Tetragonal Sb2CoNiO6 from first principles

This crystal was modelled from Bi2CoNiO6 (P4mm; itself made from Bi2FeCoO6 by substitution) by replacing Bi by Sb.

How was it computed?
VASP relaxed the cell in PBEsol, with PBE PAW potentials (O, Co, Ni, Sb), a 520 eV cutoff, Gaussian smearing of 0.1 eV. That geometry also served for r2SCAN+rVV10 (VASP). A copy was also relaxed with the machine-learned potential SevenNet-0.

Computing times, on virtual CPUs of a shared server
Method | k-points | One run
PBEsol (VASP) | 9×9×4 | 2.3 min on 8 CPUs
r2SCAN+rVV10 (VASP) | 9×9×4 | 14 min on 12 CPUs
HSE06 (VASP) | 5×5×2 | 33 min on 16 CPUs
SevenNet-0 | n/a | under 1 s on 1 CPU
One run is the wall time to compute the 10-atom cell from scratch, at fixed geometry with those k-points, plus any analysis of its bands, orbitals and charges, which differs between methods.

A machine-learned potential finds that this structure, once disturbed, distorts and gains at least 147 meV per atom. The density of states is a broadened average over interpolated bands, and can be 20% or more from the value at the Fermi level itself. The spins were started parallel, and another order may lie lower.

What does the calculation predict?
Method | Formation energy (eV/atom) | Spin moment per atom (μB) | Volume per atom (Å³) | Density of states at E_F (states/eV per atom)
PBEsol | −1.024 | 0.10 | 11.08 | 0.49
SevenNet-0 | n/a | n/a | 12.41 | n/a
r2SCAN+rVV10 | n/a | 0.14 | n/a | 0.28

It has no band gap in PBEsol, and the states at the Fermi level are mainly Co d, O p and Ni d.

What is known of its stability?
At 0 K, SevenNet-0 finds it unstable, with imaginary vibration at the zone centre (down to 141i cm⁻¹).

Where are the atoms?
The crystal is tetragonal (P4mm). Its primitive cell in extended XYZ format, in Å:
10
Lattice="0 3.6278 0 0 0 3.6278 8.4202 0 0" pbc="T T T"
O 0.851 1.814 1.814
O 4.772 1.814 1.814
O 3.001 0 1.814
O 7.233 0 1.814
O 3.001 1.814 0
O 7.233 1.814 0
Co 2.659 1.814 1.814
Ni 6.746 1.814 1.814
Sb 0.13 0 0
Sb 4.319 0 0